Relaxed structures from a DFT study of C on S's site in MoS2 (P63/mmc)

They can include metastable forms and reference structures, such as a clean host or a free molecule. Learned potentials proposed many of the starting structures, and made any amorphous part.

A periodic cell (CMo18S35, charge -2), relaxed in r2SCAN+rVV10:
54
Lattice="9.5196 0 0 4.7598 8.2442 0 0 0 12.4361" pbc="T T T"
S 1.588 0.916 1.552
S 4.763 0.915 1.556
S 7.934 0.915 1.552
S 3.177 3.663 1.556
S 6.349 3.662 1.558
S 9.522 3.662 1.551
S 4.761 6.41 1.558
S 7.933 6.411 1.56
S 11.111 6.408 1.556
Mo 3.172 1.824 3.114
Mo 6.344 1.826 3.114
Mo 9.52 1.829 3.108
Mo 4.758 4.575 3.114
Mo 7.932 4.571 3.114
Mo 11.104 4.571 3.113
Mo 6.342 7.327 3.113
Mo 9.521 7.32 3.11
Mo 12.691 7.324 3.113
S 1.587 0.916 4.671
S 4.764 0.909 4.67
S 7.941 0.92 4.67
S 3.176 3.66 4.669
S 6.349 3.662 4.668
S 9.524 3.655 4.67
S 4.76 6.413 4.67
S 7.937 6.411 4.666
S 11.109 6.408 4.668
S 3.145 1.819 7.745
S 6.38 1.827 7.738
S 4.756 4.577 7.735
S 7.96 4.551 7.749
S 11.079 4.553 7.745
S 9.522 7.324 7.744
S 6.336 7.358 7.748
S 12.705 7.356 7.745
C 9.513 1.826 8.262
Mo 4.775 0.907 9.292
Mo 1.506 0.967 9.31
Mo 8.006 0.958 9.317
Mo 9.524 3.565 9.314
Mo 3.177 3.664 9.287
Mo 6.35 3.666 9.287
Mo 4.766 6.411 9.29
Mo 7.946 6.418 9.293
Mo 11.105 6.423 9.293
S 3.172 1.824 10.837
S 6.344 1.832 10.844
S 4.757 4.573 10.838
S 7.936 4.568 10.843
S 11.103 4.575 10.841
S 6.342 7.334 10.841
S 9.523 7.327 10.84
S 12.694 7.322 10.845
S 9.513 1.822 11

A periodic cell (CMo18S35), relaxed in r2SCAN+rVV10:
54
Lattice="9.5196 0 0 4.7598 8.2442 0 0 0 12.4361" pbc="T T T"
S 1.593 0.912 1.567
S 4.763 0.915 1.57
S 7.932 0.912 1.567
S 3.178 3.663 1.572
S 6.347 3.663 1.572
S 9.522 3.666 1.566
S 4.763 6.408 1.572
S 7.937 6.411 1.571
S 11.108 6.41 1.569
Mo 3.171 1.826 3.124
Mo 6.346 1.825 3.123
Mo 9.518 1.826 3.113
Mo 4.758 4.573 3.129
Mo 7.932 4.573 3.124
Mo 11.103 4.574 3.123
Mo 6.344 7.322 3.125
Mo 9.518 7.322 3.124
Mo 12.691 7.322 3.124
S 1.584 0.918 4.673
S 4.763 0.916 4.675
S 7.942 0.917 4.673
S 3.173 3.66 4.678
S 6.352 3.659 4.678
S 9.523 3.656 4.674
S 4.762 6.413 4.678
S 7.936 6.41 4.675
S 11.11 6.41 4.675
S 3.142 1.827 7.735
S 6.37 1.831 7.731
S 4.761 4.577 7.716
S 7.942 4.553 7.73
S 11.089 4.551 7.735
S 6.329 7.345 7.728
S 9.514 7.321 7.728
S 12.708 7.343 7.73
C 9.516 1.825 8.395
Mo 1.565 0.929 9.309
Mo 4.767 0.932 9.276
Mo 7.969 0.935 9.299
Mo 9.522 3.637 9.312
Mo 3.182 3.667 9.269
Mo 6.346 3.669 9.269
Mo 4.766 6.405 9.269
Mo 7.929 6.409 9.277
Mo 11.124 6.408 9.276
S 3.185 1.837 10.827
S 6.336 1.839 10.825
S 4.76 4.575 10.828
S 7.916 4.583 10.833
S 11.12 4.582 10.829
S 6.343 7.307 10.832
S 9.515 7.32 10.813
S 12.698 7.309 10.826
S 9.52 1.83 10.944

A periodic cell (CMo18S35, charge -1, atomic moments summing to 0.7 μB), relaxed in r2SCAN+rVV10:
54
Lattice="9.5196 0 0 4.7598 8.2442 0 0 0 12.4361" pbc="T T T"
S 1.592 0.912 1.556
S 4.763 0.914 1.559
S 7.933 0.912 1.556
S 3.177 3.663 1.56
S 6.348 3.662 1.56
S 9.522 3.664 1.555
S 4.763 6.408 1.56
S 7.936 6.41 1.559
S 11.109 6.409 1.558
Mo 3.171 1.825 3.114
Mo 6.345 1.825 3.113
Mo 9.518 1.825 3.105
Mo 4.758 4.573 3.116
Mo 7.932 4.573 3.113
Mo 11.104 4.573 3.113
Mo 6.345 7.323 3.114
Mo 9.519 7.321 3.113
Mo 12.691 7.322 3.114
S 1.586 0.916 4.666
S 4.763 0.913 4.667
S 7.941 0.916 4.666
S 3.174 3.66 4.669
S 6.351 3.66 4.668
S 9.523 3.656 4.666
S 4.762 6.412 4.668
S 7.936 6.409 4.667
S 11.109 6.409 4.667
S 4.759 4.575 7.746
S 3.142 1.825 7.758
S 6.377 1.827 7.755
S 7.952 4.547 7.76
S 11.086 4.55 7.759
S 9.517 7.322 7.755
S 12.707 7.35 7.757
S 6.33 7.351 7.758
C 9.524 1.82 8.317
Mo 1.536 0.948 9.33
Mo 4.768 0.919 9.305
Mo 7.991 0.946 9.328
Mo 9.525 3.605 9.336
Mo 3.18 3.666 9.299
Mo 6.348 3.667 9.3
Mo 4.764 6.407 9.3
Mo 7.936 6.411 9.304
Mo 11.114 6.414 9.305
S 9.517 7.322 10.846
S 3.179 1.831 10.852
S 6.342 1.832 10.854
S 4.759 4.574 10.855
S 7.926 4.575 10.858
S 11.114 4.579 10.855
S 6.342 7.319 10.856
S 12.696 7.317 10.855
S 9.518 1.827 10.986

A periodic cell (CMo38S75), relaxed in r2SCAN+rVV10:
114
Lattice="-11.1062 -8.2442 0 1.5866 -13.7404 0 -3.1732 -5.4962 12.4361" pbc="T T T"
S -7.932 -21.07 1.536
S -9.52 -18.319 1.536
S -6.347 -18.322 1.54
S -7.935 -15.575 1.541
S -4.759 -15.574 1.542
S -1.587 -15.572 1.538
S -9.521 -12.824 1.538
S -6.347 -12.823 1.54
S -3.173 -12.825 1.539
S -0.002 -12.826 1.535
S -11.107 -10.076 1.538
S -7.934 -10.076 1.538
S -4.76 -10.077 1.537
S -1.586 -10.076 1.537
S -6.348 -7.329 1.537
S -3.174 -7.329 1.536
S 0 -7.329 1.536
S -4.762 -4.58 1.537
S -1.588 -4.58 1.536
Mo -9.52 -20.152 3.088
Mo -6.347 -20.152 3.095
Mo -7.934 -17.406 3.096
Mo -4.76 -17.405 3.097
Mo -9.52 -14.656 3.094
Mo -6.347 -14.656 3.095
Mo -3.173 -14.656 3.097
Mo 0 -14.654 3.095
Mo -11.106 -11.907 3.094
Mo -7.933 -11.907 3.094
Mo -4.759 -11.907 3.095
Mo -1.585 -11.907 3.095
Mo -9.52 -9.158 3.095
Mo -6.346 -9.159 3.094
Mo -3.172 -9.159 3.093
Mo 0.001 -9.16 3.094
Mo -4.76 -6.411 3.093
Mo -1.586 -6.412 3.092
Mo -3.174 -3.663 3.093
S -3.173 -18.322 4.65
S -11.107 -15.574 4.649
S -9.521 -12.825 4.649
S -7.935 -10.075 4.649
S -4.76 -10.076 4.649
S -6.347 -7.328 4.649
S -3.173 -7.328 4.648
S -1.587 -4.58 4.648
S -7.939 -21.066 4.651
S -9.521 -18.327 4.651
S -6.349 -18.323 4.653
S -7.934 -15.574 4.651
S -4.761 -15.573 4.651
S -1.585 -15.573 4.65
S -6.347 -12.824 4.65
S -3.172 -12.823 4.651
S 0.005 -12.822 4.651
S -11.107 -10.075 4.651
S -1.586 -10.077 4.65
S -11.082 -22.876 7.739
S -6.383 -20.147 7.741
S -11.096 -17.438 7.739
S -7.945 -17.436 7.741
S -4.755 -17.398 7.723
S -1.579 -17.402 7.721
S -12.694 -14.666 7.721
S -9.52 -14.673 7.726
S -6.344 -14.66 7.72
S -3.159 -14.646 7.724
S -11.105 -11.917 7.722
S -7.94 -11.909 7.721
S -4.76 -11.903 7.721
S -1.555 -11.899 7.738
S -6.363 -9.152 7.725
S -3.182 -9.158 7.722
S -9.543 -9.133 7.739
S -4.768 -6.408 7.721
C -9.526 -20.157 8.421
Mo -9.519 -23.831 9.285
Mo -11.084 -21.055 9.323
Mo -7.958 -21.057 9.327
Mo -12.706 -18.315 9.285
Mo -9.522 -18.349 9.327
Mo -6.338 -18.314 9.286
Mo -3.171 -18.317 9.275
Mo -11.113 -15.585 9.283
Mo -7.925 -15.582 9.282
Mo -4.751 -15.567 9.275
Mo -1.573 -15.572 9.28
Mo -12.692 -12.832 9.275
Mo -9.521 -12.836 9.277
Mo -6.349 -12.825 9.273
Mo -3.169 -12.813 9.28
Mo -7.947 -10.079 9.282
Mo -4.771 -10.072 9.276
Mo -6.355 -7.318 9.283
Mo -3.18 -7.328 9.275
S -11.103 -22.923 10.848
S -12.713 -20.139 10.848
S -7.913 -17.394 10.849
S -4.747 -17.394 10.837
S -1.582 -17.406 10.831
S -12.698 -14.66 10.832
S -9.518 -14.668 10.832
S -6.339 -14.653 10.83
S -3.164 -14.649 10.83
S -11.105 -11.925 10.838
S -7.935 -11.916 10.83
S -4.767 -11.904 10.829
S -6.359 -9.156 10.832
S -3.19 -9.153 10.837
S -4.76 -6.406 10.831
S -7.936 -22.924 10.85
S -6.329 -20.139 10.85
S -11.128 -17.396 10.85
S -9.521 -20.152 10.963

A periodic cell (CMo38S75, charge -1, atomic moments summing to 0.7 μB), relaxed in r2SCAN+rVV10:
114
Lattice="-11.1062 -8.2442 0 1.5866 -13.7404 0 -3.1732 -5.4962 12.4361" pbc="T T T"
S -7.932 -21.069 1.549
S -9.519 -18.319 1.549
S -1.587 -15.572 1.55
S -0.001 -12.825 1.549
S -4.76 -10.077 1.55
S -6.348 -7.328 1.55
S -3.174 -7.329 1.549
S 0.001 -7.329 1.55
S -4.761 -4.58 1.55
S -1.587 -4.58 1.549
S -6.348 -18.321 1.552
S -7.935 -15.574 1.552
S -4.759 -15.574 1.552
S -9.52 -12.824 1.55
S -6.347 -12.823 1.552
S -3.173 -12.825 1.551
S -11.106 -10.076 1.55
S -7.934 -10.076 1.551
S -1.586 -10.077 1.55
Mo -9.52 -20.153 3.102
Mo -6.348 -20.153 3.107
Mo -7.935 -17.406 3.108
Mo -4.761 -17.405 3.107
Mo -9.521 -14.657 3.107
Mo -6.347 -14.657 3.106
Mo -3.174 -14.657 3.107
Mo 0 -14.656 3.107
Mo -11.107 -11.908 3.106
Mo -7.934 -11.908 3.107
Mo -4.76 -11.909 3.107
Mo -1.586 -11.909 3.107
Mo -9.52 -9.159 3.107
Mo -6.347 -9.161 3.105
Mo -3.173 -9.161 3.105
Mo 0 -9.162 3.107
Mo -4.76 -6.413 3.105
Mo -1.587 -6.413 3.104
Mo -3.174 -3.664 3.105
S -7.938 -21.066 4.664
S -9.521 -18.326 4.664
S -6.348 -18.322 4.664
S -3.173 -18.321 4.661
S -11.107 -15.573 4.661
S -7.934 -15.573 4.662
S -4.761 -15.573 4.662
S -1.586 -15.572 4.661
S -9.521 -12.824 4.662
S -6.347 -12.825 4.662
S -3.173 -12.825 4.662
S 0.004 -12.822 4.663
S -11.107 -10.075 4.662
S -7.933 -10.075 4.662
S -4.76 -10.076 4.661
S -1.586 -10.077 4.662
S -6.347 -7.329 4.661
S -3.173 -7.329 4.66
S -1.587 -4.58 4.66
S -4.763 -17.404 7.748
S -1.58 -17.397 7.747
S -12.691 -14.667 7.747
S -6.349 -14.663 7.747
S -11.105 -11.907 7.749
S -7.939 -11.903 7.747
S -4.754 -11.906 7.747
S -3.174 -9.162 7.749
S -4.771 -6.41 7.747
S -11.083 -22.862 7.761
S -6.394 -20.151 7.762
S -11.084 -17.445 7.762
S -7.957 -17.443 7.762
S -9.52 -14.67 7.751
S -3.162 -14.649 7.751
S -1.543 -11.907 7.761
S -6.359 -9.153 7.751
S -9.543 -9.122 7.762
C -9.52 -20.157 8.327
Mo -9.52 -23.82 9.31
Mo -11.056 -21.039 9.347
Mo -7.986 -21.039 9.347
Mo -9.52 -18.378 9.349
Mo -12.696 -18.318 9.309
Mo -6.345 -18.317 9.31
Mo -3.171 -18.316 9.299
Mo -11.106 -15.584 9.306
Mo -7.933 -15.582 9.306
Mo -4.756 -15.569 9.3
Mo -1.578 -15.566 9.306
Mo -12.691 -12.828 9.3
Mo -9.52 -12.829 9.301
Mo -6.347 -12.824 9.298
Mo -3.166 -12.819 9.306
Mo -7.942 -10.071 9.306
Mo -4.765 -10.072 9.301
Mo -6.357 -7.322 9.306
Mo -3.179 -7.327 9.3
S -11.102 -22.908 10.871
S -7.938 -22.909 10.872
S -12.699 -20.145 10.871
S -6.343 -20.144 10.872
S -11.117 -17.405 10.872
S -7.925 -17.403 10.873
S -4.754 -17.399 10.858
S -1.583 -17.404 10.854
S -12.696 -14.661 10.854
S -9.52 -14.663 10.855
S -6.345 -14.656 10.853
S -3.168 -14.652 10.855
S -11.106 -11.917 10.859
S -7.935 -11.91 10.853
S -4.762 -11.906 10.853
S -6.354 -9.156 10.855
S -3.182 -9.157 10.859
S -4.764 -6.408 10.854
S -9.521 -20.152 10.998

A periodic cell (CMo18S35), relaxed in HSE06:
54
Lattice="9.5196 0 0 4.7598 8.2442 0 0 0 12.4361" pbc="T T T"
S 1.592 0.91 1.586
S 4.761 0.913 1.588
S 7.931 0.91 1.585
S 3.176 3.662 1.591
S 6.346 3.662 1.59
S 9.521 3.665 1.585
S 4.761 6.407 1.591
S 7.935 6.41 1.589
S 11.107 6.409 1.588
Mo 3.17 1.826 3.124
Mo 6.346 1.825 3.123
Mo 9.518 1.826 3.113
Mo 4.758 4.573 3.129
Mo 7.932 4.573 3.124
Mo 11.103 4.573 3.123
Mo 6.344 7.322 3.125
Mo 9.518 7.322 3.124
Mo 12.691 7.322 3.124
S 1.583 0.917 4.654
S 4.762 0.915 4.656
S 7.94 0.916 4.654
S 3.171 3.659 4.66
S 6.351 3.658 4.659
S 9.521 3.655 4.655
S 4.76 6.412 4.659
S 7.934 6.409 4.656
S 11.109 6.408 4.657
S 4.762 4.578 7.734
S 7.944 4.554 7.749
S 6.331 7.346 7.747
S 9.516 7.323 7.747
S 12.709 7.345 7.749
S 3.144 1.828 7.754
S 6.372 1.832 7.75
S 11.09 4.552 7.753
C 9.517 1.826 8.414
Mo 1.565 0.929 9.309
Mo 4.767 0.932 9.276
Mo 7.97 0.935 9.299
Mo 9.522 3.638 9.312
Mo 3.182 3.667 9.269
Mo 6.346 3.669 9.269
Mo 4.766 6.405 9.269
Mo 7.929 6.409 9.277
Mo 11.124 6.409 9.276
S 3.187 1.838 10.808
S 6.338 1.84 10.806
S 4.761 4.577 10.809
S 7.918 4.584 10.814
S 11.122 4.584 10.81
S 6.344 7.308 10.814
S 9.516 7.321 10.795
S 12.699 7.31 10.807
S 9.521 1.831 10.925

A periodic cell (CMo18S35, charge -1, net moment 1 μB), relaxed in HSE06:
54
Lattice="9.5196 0 0 4.7598 8.2442 0 0 0 12.4361" pbc="T T T"
S 1.591 0.911 1.575
S 4.761 0.913 1.577
S 7.931 0.911 1.574
S 3.175 3.661 1.579
S 6.347 3.661 1.579
S 9.521 3.663 1.574
S 4.761 6.407 1.579
S 7.935 6.409 1.578
S 11.108 6.408 1.577
Mo 3.171 1.825 3.114
Mo 6.345 1.825 3.113
Mo 9.518 1.825 3.105
Mo 4.758 4.573 3.116
Mo 7.932 4.572 3.113
Mo 11.104 4.573 3.113
Mo 6.344 7.322 3.114
Mo 9.519 7.321 3.113
Mo 12.691 7.322 3.114
S 1.584 0.915 4.647
S 4.762 0.912 4.648
S 7.94 0.915 4.647
S 6.35 3.659 4.649
S 9.522 3.655 4.647
S 4.761 6.411 4.649
S 7.935 6.408 4.648
S 11.108 6.408 4.649
S 3.172 3.659 4.65
S 3.144 1.826 7.777
S 6.379 1.828 7.774
S 7.954 4.548 7.779
S 4.761 4.577 7.764
S 11.087 4.551 7.778
S 9.519 7.323 7.774
S 6.332 7.352 7.777
S 12.709 7.351 7.775
C 9.526 1.821 8.336
Mo 1.536 0.948 9.33
Mo 4.769 0.919 9.305
Mo 7.992 0.946 9.328
Mo 9.525 3.605 9.336
Mo 3.18 3.666 9.299
Mo 6.348 3.667 9.3
Mo 4.765 6.407 9.3
Mo 7.936 6.411 9.304
Mo 11.114 6.414 9.305
S 3.18 1.832 10.834
S 6.343 1.834 10.835
S 4.76 4.575 10.837
S 7.927 4.576 10.839
S 11.115 4.58 10.837
S 6.343 7.321 10.837
S 9.518 7.323 10.827
S 12.697 7.318 10.836
S 9.519 1.828 10.967

A periodic cell (CMo18S35, charge -2), relaxed in HSE06:
54
Lattice="9.5196 0 0 4.7598 8.2442 0 0 0 12.4361" pbc="T T T"
S 1.588 0.913 1.572
S 4.762 0.914 1.574
S 7.932 0.913 1.573
S 3.175 3.661 1.574
S 6.347 3.661 1.575
S 9.521 3.662 1.572
S 4.76 6.41 1.575
S 7.933 6.409 1.575
S 11.109 6.407 1.575
Mo 3.172 1.824 3.112
Mo 6.344 1.827 3.113
Mo 9.519 1.827 3.107
Mo 4.758 4.575 3.112
Mo 7.932 4.572 3.112
Mo 11.104 4.572 3.112
Mo 6.343 7.325 3.111
Mo 9.519 7.321 3.109
Mo 12.691 7.323 3.112
S 4.762 0.91 4.648
S 7.939 0.917 4.65
S 3.174 3.659 4.648
S 6.348 3.661 4.647
S 9.522 3.654 4.649
S 4.76 6.411 4.647
S 7.935 6.409 4.646
S 11.107 6.408 4.647
S 1.585 0.915 4.65
S 3.145 1.818 7.763
S 6.383 1.825 7.758
S 4.758 4.577 7.759
S 7.963 4.552 7.768
S 11.079 4.556 7.765
S 9.523 7.325 7.763
S 6.339 7.361 7.767
S 12.707 7.36 7.763
C 9.514 1.827 8.269
Mo 4.776 0.901 9.296
Mo 1.494 0.973 9.313
Mo 8.016 0.963 9.321
Mo 9.524 3.552 9.317
Mo 3.173 3.662 9.287
Mo 6.353 3.665 9.289
Mo 4.765 6.415 9.291
Mo 7.951 6.421 9.296
Mo 11.103 6.429 9.296
S 3.171 1.824 10.818
S 6.348 1.832 10.827
S 4.758 4.574 10.818
S 7.94 4.569 10.824
S 11.102 4.575 10.821
S 6.344 7.337 10.823
S 9.524 7.327 10.827
S 12.696 7.326 10.828
S 9.514 1.823 10.991

A periodic cell (CMo18S35), relaxed in DD-RSH-CAM:
54
Lattice="9.5196 0 0 4.7598 8.2442 0 0 0 12.4361" pbc="T T T"
S 1.592 0.911 1.587
S 4.761 0.914 1.589
S 7.931 0.911 1.586
S 3.176 3.662 1.591
S 6.346 3.662 1.591
S 9.521 3.665 1.586
S 4.761 6.407 1.592
S 7.935 6.41 1.59
S 11.107 6.409 1.589
Mo 3.17 1.826 3.124
Mo 6.345 1.825 3.123
Mo 9.517 1.826 3.113
Mo 4.757 4.573 3.129
Mo 7.932 4.573 3.124
Mo 11.103 4.573 3.123
Mo 6.344 7.322 3.125
Mo 9.517 7.322 3.124
Mo 12.69 7.322 3.124
S 1.583 0.917 4.654
S 4.762 0.915 4.656
S 7.941 0.916 4.654
S 3.171 3.659 4.659
S 6.351 3.658 4.658
S 9.522 3.656 4.655
S 4.761 6.412 4.659
S 7.934 6.409 4.655
S 11.109 6.409 4.656
S 4.762 4.578 7.735
S 7.944 4.554 7.749
S 6.331 7.346 7.747
S 9.516 7.322 7.747
S 12.709 7.344 7.749
S 3.144 1.828 7.754
S 6.372 1.832 7.751
S 11.09 4.552 7.754
C 9.517 1.826 8.414
Mo 1.565 0.929 9.309
Mo 4.767 0.932 9.276
Mo 7.97 0.935 9.299
Mo 9.522 3.638 9.312
Mo 3.183 3.668 9.269
Mo 6.346 3.67 9.269
Mo 4.766 6.405 9.269
Mo 7.929 6.409 9.277
Mo 11.125 6.409 9.276
S 3.186 1.838 10.808
S 6.338 1.839 10.806
S 4.761 4.577 10.809
S 7.918 4.584 10.814
S 11.122 4.583 10.81
S 6.344 7.308 10.813
S 9.516 7.321 10.794
S 12.699 7.31 10.807
S 9.521 1.831 10.925

A periodic cell (CMo18S35, charge -1, net moment 1 μB), relaxed in DD-RSH-CAM:
54
Lattice="9.5196 0 0 4.7598 8.2442 0 0 0 12.4361" pbc="T T T"
S 1.591 0.911 1.575
S 4.761 0.913 1.578
S 7.931 0.911 1.575
S 3.175 3.662 1.579
S 6.347 3.661 1.579
S 9.521 3.663 1.575
S 4.761 6.407 1.58
S 7.935 6.409 1.579
S 11.108 6.408 1.578
Mo 3.171 1.825 3.114
Mo 6.345 1.825 3.113
Mo 9.518 1.825 3.105
Mo 4.758 4.573 3.116
Mo 7.932 4.572 3.113
Mo 11.104 4.572 3.113
Mo 6.344 7.322 3.114
Mo 9.519 7.321 3.113
Mo 12.691 7.322 3.114
S 1.584 0.915 4.647
S 4.762 0.912 4.648
S 7.94 0.916 4.647
S 3.173 3.659 4.65
S 6.35 3.659 4.649
S 9.522 3.655 4.647
S 4.761 6.411 4.649
S 7.935 6.408 4.647
S 11.108 6.408 4.648
S 3.144 1.826 7.777
S 6.379 1.828 7.775
S 7.953 4.548 7.779
S 4.761 4.577 7.765
S 11.087 4.551 7.779
S 9.519 7.323 7.774
S 6.332 7.352 7.778
S 12.709 7.351 7.776
C 9.525 1.821 8.336
Mo 1.536 0.948 9.33
Mo 4.769 0.919 9.305
Mo 7.992 0.946 9.328
Mo 9.525 3.605 9.336
Mo 3.18 3.667 9.299
Mo 6.348 3.667 9.3
Mo 4.765 6.407 9.3
Mo 7.936 6.412 9.304
Mo 11.115 6.414 9.305
S 3.18 1.832 10.833
S 6.343 1.833 10.835
S 4.76 4.575 10.836
S 7.927 4.576 10.838
S 11.115 4.58 10.836
S 6.343 7.32 10.836
S 9.518 7.323 10.827
S 12.697 7.318 10.836
S 9.519 1.828 10.967

A periodic cell (CMo18S35, charge -2), relaxed in DD-RSH-CAM:
54
Lattice="9.5196 0 0 4.7598 8.2442 0 0 0 12.4361" pbc="T T T"
S 1.588 0.914 1.572
S 4.762 0.914 1.574
S 7.933 0.914 1.572
S 3.175 3.662 1.574
S 6.347 3.661 1.576
S 9.521 3.662 1.571
S 4.76 6.41 1.575
S 7.933 6.409 1.576
S 11.11 6.407 1.575
Mo 3.172 1.824 3.112
Mo 6.344 1.826 3.113
Mo 9.519 1.828 3.107
Mo 4.758 4.575 3.112
Mo 7.932 4.572 3.112
Mo 11.104 4.571 3.112
Mo 6.343 7.325 3.111
Mo 9.52 7.321 3.108
Mo 12.691 7.323 3.112
S 4.762 0.909 4.648
S 7.939 0.918 4.649
S 3.174 3.659 4.648
S 6.348 3.661 4.647
S 9.522 3.654 4.649
S 4.76 6.412 4.647
S 7.936 6.41 4.645
S 11.107 6.408 4.646
S 1.585 0.915 4.65
S 3.145 1.819 7.764
S 6.383 1.825 7.758
S 4.757 4.577 7.759
S 7.963 4.551 7.769
S 11.079 4.555 7.765
S 9.523 7.325 7.765
S 6.338 7.36 7.768
S 12.707 7.36 7.763
C 9.514 1.827 8.271
Mo 4.776 0.903 9.295
Mo 1.496 0.972 9.313
Mo 8.015 0.963 9.321
Mo 9.524 3.554 9.318
Mo 3.174 3.663 9.288
Mo 6.352 3.665 9.289
Mo 4.765 6.414 9.291
Mo 7.95 6.42 9.296
Mo 11.104 6.427 9.296
S 3.171 1.824 10.818
S 6.347 1.832 10.827
S 4.758 4.574 10.818
S 7.939 4.569 10.825
S 11.102 4.575 10.821
S 6.343 7.336 10.823
S 9.524 7.327 10.825
S 12.696 7.325 10.828
S 9.514 1.823 10.99
